Relaxed structures: In3GaSe4

In a sheet of In3GaSe4, a fraction x of the Se atoms was replaced by Te. Every composition used one cell of 8 atoms with 4 of these sites, and the atoms and the in-plane lattice relaxed.

A sheet of In3GaSe4, relaxed in r2SCAN (VASP):
8
Lattice="3.9629 0 0 0 6.8786 0 0 0 18.3543" pbc="T T F"
Se 1.981 3.539 6.514
Se 0 6.777 6.652
Ga 1.981 5.687 7.743
In 0 2.321 7.789
In 1.981 5.698 10.387
In 0 2.303 10.564
Se 0 6.828 11.719
Se 1.981 3.474 11.829

A sheet of In3GaTeSe3, relaxed in r2SCAN (VASP):
8
Lattice="4.0399 0 0 0 7.0046 0 0 0 18.4514" pbc="T T F"
Te 2.02 3.59 6.382
Se 0 6.908 6.772
Ga 2.02 5.827 7.829
In 0 2.321 7.876
In 2.02 5.812 10.474
In 0 2.344 10.647
Se 0 6.956 11.769
Se 2.02 3.539 11.867

A sheet of In3GaTeSe3, relaxed in PBEsol (GPAW):
8
Lattice="3.9963 0 0 0 6.9193 0 0 0 18.4514" pbc="T T F"
Te 1.998 3.541 6.387
Se 0 6.832 6.748
Ga 1.998 5.76 7.839
In 0 2.292 7.892
In 1.998 5.742 10.462
In 0 2.313 10.635
Se 0 6.866 11.78
Se 1.998 3.498 11.872

A sheet of In3GaTe2Se2, relaxed in r2SCAN (VASP):
8
Lattice="4.1163 0 0 0 7.1252 0 0 0 18.5261" pbc="T T F"
Te 2.058 3.659 6.427
Se 0 7.025 6.807
Ga 2.058 5.937 7.841
In 0 2.355 7.874
In 2.058 5.887 10.481
In 0 2.41 10.646
Se 2.058 3.596 11.825
Te 0 7.071 12.012

A sheet of In3GaTe2Se2, relaxed in PBEsol (GPAW):
8
Lattice="4.0671 0 0 0 7.0348 0 0 0 18.5261" pbc="T T F"
Te 2.034 3.603 6.431
Se 0 6.942 6.785
In 0 2.323 7.892
Ga 2.034 5.86 7.852
In 2.034 5.815 10.468
In 0 2.381 10.637
Se 2.034 3.557 11.838
Te 0 6.978 12.009

A sheet of In3GaTe3Se, relaxed in r2SCAN (VASP):
8
Lattice="4.1918 0 0 0 7.2662 0 0 0 18.6008" pbc="T T F"
Te 2.096 3.734 6.481
Se 0 7.155 6.839
In 0 2.382 7.869
Ga 2.096 6.059 7.856
In 2.096 6.042 10.496
In 0 2.426 10.639
Te 2.096 3.669 12.048
Te 0 7.223 11.98

A sheet of In3GaTe3Se, relaxed in PBEsol (GPAW):
8
Lattice="4.1384 0 0 0 7.1697 0 0 0 18.6008" pbc="T T F"
Te 2.069 3.679 6.49
Se 0 7.065 6.816
In 0 2.349 7.888
Ga 2.069 5.984 7.869
In 2.069 5.964 10.484
In 0 2.389 10.63
Te 2.069 3.624 12.045
Te 0 7.12 11.985

A sheet of In3GaTe4, relaxed in r2SCAN (VASP):
8
Lattice="4.2707 0 0 0 7.405 0 0 0 18.6755" pbc="T T F"
Te 2.135 3.794 6.569
Te 0 7.305 6.713
In 0 2.496 7.95
Ga 2.135 6.121 7.916
In 2.135 6.134 10.552
In 0 2.486 10.722
Te 0 7.358 11.981
Te 2.135 3.737 12.101
